Relaxed structures: Sr2TiCrO6

One point defect at a time was put into Sr2TiCrO6: O vacancy; Ti vacancy; Li interstitial. The perfect cell has 40 atoms. Its lattice was held, and the atoms relaxed.

Sr2TiCrO6 (Fm-3m), spin-polarized, relaxed in PBEsol:
{"group": "Fm-3m", "cell": {"a": 7.676}, "sites": [["Cr", "4a", 0, 0, 0], ["O", "24e", 0, 0, 0.2468], ["Sr", "8c", 0.25, 0.25, 0.25], ["Ti", "4b", 0, 0, 0.5]]}

A neutral O vacancy in Sr2TiCrO6 (Fm-3m), 40-atom cell, spin-polarized, relaxed in PBEsol:
{"group": "P4mm", "cell": {"a": 7.676, "c": 7.676}, "sites": [["Cr", "1a", 0, 0, 0.0009], ["Cr", "1b", 0.5, 0.5, 0.0113], ["Cr", "2c", 0, 0.5, 0.5045], ["O", "1a", 0, 0, 0.2483], ["O", "1a", 0, 0, 0.7523], ["O", "1b", 0.5, 0.5, 0.2462], ["O", "2c", 0, 0.5, 0.2514], ["O", "2c", 0, 0.5, 0.7496], ["O", "4e", 0, 0.248, 0.002], ["O", "4e", 0, 0.2522, 0.4992], ["O", "4f", 0.2545, 0.5, 0.5169], ["O", "4f", 0.2573, 0.5, 0.9841], ["Sr", "4d", 0.241, 0.241, 0.7493], ["Sr", "4d", 0.2433, 0.2433, 0.2492], ["Ti", "1a", 0, 0, 0.4986], ["Ti", "1b", 0.5, 0.5, 0.4799], ["Ti", "2c", 0, 0.5, 0.9976]]}

A neutral Ti vacancy in Sr2TiCrO6 (Fm-3m), 40-atom cell, spin-polarized, relaxed in PBEsol:
39
Lattice="0 -7.6756 0 -7.6756 0 0 0 0 -7.6756" pbc="T T T"
Cr -0.029 -7.651 -7.647
O -3.71 -5.731 -7.59
O -5.777 -3.976 -7.581
Cr -3.734 -3.943 -7.641
O -7.596 -1.902 -7.568
O -1.877 -0.09 -7.554
O -3.898 -3.719 -5.934
O -7.588 -7.561 -5.8
Sr -1.914 -5.767 -5.764
Sr -5.681 -5.738 -5.716
O -0.092 -3.971 -5.727
Sr -5.709 -1.966 -5.718
Sr -1.96 -2 -5.735
O -3.902 0 -5.725
O -1.951 -7.593 -3.971
O -0.092 -1.904 -3.972
Cr -3.738 -7.645 -3.943
Cr -0.036 -3.947 -3.939
O -3.962 -5.939 -3.775
O -0.006 -5.729 -3.779
O -6.028 -3.702 -3.793
Ti -7.608 -0.085 -3.827
O -5.777 -0.009 -3.775
O -1.742 -3.78 -3.712
O -3.887 -1.653 -3.698
Sr -5.715 -5.722 -1.967
Sr -1.942 -5.721 -1.996
Sr -5.723 -1.959 -1.956
Sr -1.959 -1.971 -1.961
O -3.701 -7.59 -1.9
O -7.668 -3.782 -1.9
O -0.113 -0.084 -1.898
O -3.982 -3.794 -1.649
O -5.779 -7.572 -0.084
O -0.12 -5.804 -0.085
Ti -7.596 -3.831 -0.069
Ti -3.85 -0.073 -0.081
O -1.952 -3.782 0.001
O -3.899 -1.904 -0.005

A neutral Li interstitial in Sr2TiCrO6 (Fm-3m), 40-atom cell, spin-polarized, relaxed in PBEsol:
{"group": "Cmmm", "cell": {"a": 10.855, "b": 10.855, "c": 7.676}, "sites": [["Cr", "4h", 0.2492, 0.5, 0.5], ["Cr", "4i", 0, 0.2524, 0], ["Li", "2d", 0, 0, 0.5], ["O", "8n", 0, 0.2505, 0.2468], ["O", "8o", 0.2497, 0.5, 0.2522], ["O", "8p", 0.1231, 0.3741, 0], ["O", "8p", 0.1243, 0.1265, 0], ["O", "8q", 0.123, 0.1208, 0.5], ["O", "8q", 0.1272, 0.3752, 0.5], ["Sr", "4k", 0, 0, 0.2076], ["Sr", "4l", 0, 0.5, 0.2525], ["Sr", "8m", 0.25, 0.25, 0.2502], ["Ti", "4g", 0.2444, 0.5, 0], ["Ti", "4j", 0, 0.2515, 0.5]]}
